Relaxed structures: YIn2GaO6

One point defect at a time was put into YIn2GaO6: Ga-on-Y antisite; In vacancy (site 1 of 2); Ga interstitial. The perfect cell has 40 atoms. Its lattice was held, and the atoms relaxed.

A neutral Ga-on-Y antisite in YIn2GaO6 (R3), 40-atom cell, relaxed in PBE:
{"group": "R3", "cell": {"a": 10.996, "c": 14.555}, "sites": [["Ga", "3a", 0, 0, 0.1434], ["Ga", "3a", 0, 0, 0.3487], ["Ga", "9b", 0.1681, 0.3401, 0.6884], ["In", "3a", 0, 0, 0.6436], ["In", "3a", 0, 0, 0.8604], ["In", "9b", 0.0011, 0.4999, 0.6431], ["In", "9b", 0.0068, 0.5042, 0.8577], ["O", "9b", 0.003, 0.6451, 0.2575], ["O", "9b", 0.0037, 0.8323, 0.086], ["O", "9b", 0.0075, 0.3163, 0.0796], ["O", "9b", 0.0158, 0.1897, 0.5871], ["O", "9b", 0.0251, 0.8585, 0.7497], ["O", "9b", 0.1395, 0.0007, 0.2494], ["O", "9b", 0.1696, 0.4783, 0.587], ["O", "9b", 0.174, 0.148, 0.413], ["Y", "9b", 0.0009, 0.5001, 0.1362]]}

A neutral In vacancy (site 1 of 2) in YIn2GaO6 (R3), 40-atom cell, spin-polarized, relaxed in PBE:
{"group": "R3", "cell": {"a": 10.996, "c": 14.555}, "sites": [["Ga", "3a", 0, 0, 0.3533], ["Ga", "9b", 0.002, 0.5044, 0.3554], ["In", "3a", 0, 0, 0.8332], ["In", "9b", 0.002, 0.5021, 0.8588], ["In", "9b", 0.0027, 0.5001, 0.6424], ["O", "9b", 0.004, 0.1454, 0.257], ["O", "9b", 0.0053, 0.3079, 0.0824], ["O", "9b", 0.0059, 0.8149, 0.0809], ["O", "9b", 0.0062, 0.6489, 0.2567], ["O", "9b", 0.0227, 0.8482, 0.7546], ["O", "9b", 0.0274, 0.2251, 0.5907], ["O", "9b", 0.1715, 0.1407, 0.4186], ["O", "9b", 0.1733, 0.4823, 0.5835], ["Y", "3a", 0, 0, 0.1351], ["Y", "9b", 0.0034, 0.5013, 0.1308]]}

A neutral Ga interstitial in YIn2GaO6 (R3), 40-atom cell, relaxed in PBE:
{"group": "R3", "cell": {"a": 10.996, "c": 14.555}, "sites": [["Ga", "3a", 0, 0, 0.316], ["Ga", "3a", 0, 0, 0.4877], ["Ga", "9b", 0.0003, 0.4932, 0.3557], ["In", "3a", 0, 0, 0.6537], ["In", "3a", 0, 0, 0.8618], ["In", "9b", 0.0013, 0.5054, 0.644], ["In", "9b", 0.0122, 0.5044, 0.8639], ["O", "9b", 0.0044, 0.8037, 0.0825], ["O", "9b", 0.0109, 0.6477, 0.2562], ["O", "9b", 0.0142, 0.364, 0.751], ["O", "9b", 0.0178, 0.2148, 0.5949], ["O", "9b", 0.0298, 0.8657, 0.7546], ["O", "9b", 0.149, 0.1469, 0.4089], ["O", "9b", 0.1508, 0.0196, 0.2388], ["O", "9b", 0.1767, 0.0228, 0.932], ["Y", "3a", 0, 0, 0.1078], ["Y", "9b", 0.1695, 0.3426, 0.4744]]}
